Computed properties of ZrSnHf2Si2O12 (C2)

This crystal was modelled from SnGeSiO6 (P2; itself made from SiO2 by substitution) by replacing Ge by Hf, then replacing 50% of the Sn by Zr in an ordered pattern.

How was it computed?
Structure relaxed by LDA in the program VASP. Also run on that structure: the hybrid PBE0 (VASP). Relaxed separately: the machine-learned potential MACE-MPA-0.

Computing times, on virtual CPUs of a shared server
Method | k-points | One run
LDA (VASP) | 4×3×3 | 3.8 min on 2 CPUs
r2SCAN (VASP) | 4×3×3 | 7.1 min on 2 CPUs
PBE0 (VASP) | 2×2×2 | 4.8 min on 6 CPUs
MACE-MPA-0 | n/a | under 1 s on 1 CPU
One run is the wall time to compute the 18-atom cell from scratch, at fixed geometry with those k-points, plus any analysis of its bands, orbitals and charges, which differs between methods.

A machine-learned potential finds that this structure, once disturbed, distorts and gains at least 7 meV per atom.

What does the calculation predict?
Property | Method and value
Band gap (eV) | LDA gives 3.77, PBE0 gives 6.41
Formation energy (eV/atom) | LDA gives −3.034, MACE-MPA-0 gives −2.888
Volume per atom (Å³) | LDA gives 19.90, MACE-MPA-0 gives 20.59
Harmonic-mean electron mass (m_e) | LDA gives 0.899

In LDA the gap is indirect; the valence edge is mainly O p. Local-orbital PBEsol in the program SIESTA disagrees on the harmonic-mean electron mass, giving 1.226 m_e.

What is known of its stability?
At 0 K, MACE-MPA-0 finds it unstable, with imaginary vibration at the zone centre (down to 60i cm⁻¹).

Where are the atoms?
The crystal is monoclinic, C2 (No. 5), with a = 11.225 Å, b = 12.636 Å, c = 5.904 Å, β = 121.2°. Its sites are O 4c (0.1498, 0.0162, 0.250), 4c (0.1527, 0.5038, 0.245), 4c (0.0491, 0.3269, 0.800), 4c (0.4450, 0.3393, 0.195), 4c (0.3470, 0.1621, 0.459), 4c (0.1603, 0.1515, 0.608); Si 4c (0.2502, 0.0839, 0.514); Hf 2a (0, 0.4166, 0), 2a (0, 0.9279, 0); Zr 2b (0, 0.7491, 1/2); Sn 2b (0, 0.2388, 1/2).